Relaxed structures: RbRhO2

In RbRhO2, every O atom was replaced by S or Te. Each began in the structure of RbRhO2, and the atoms and the lattice relaxed within its symmetry.

RbRhS2 (R-3m), relaxed in LDA (SIESTA):
{"group": "R-3m", "cell": {"a": 3.68, "c": 20.409}, "sites": [["Rb", "3a", 0, 0, 0], ["Rh", "3b", 0, 0, 0.5], ["S", "6c", 0, 0, 0.2204]]}
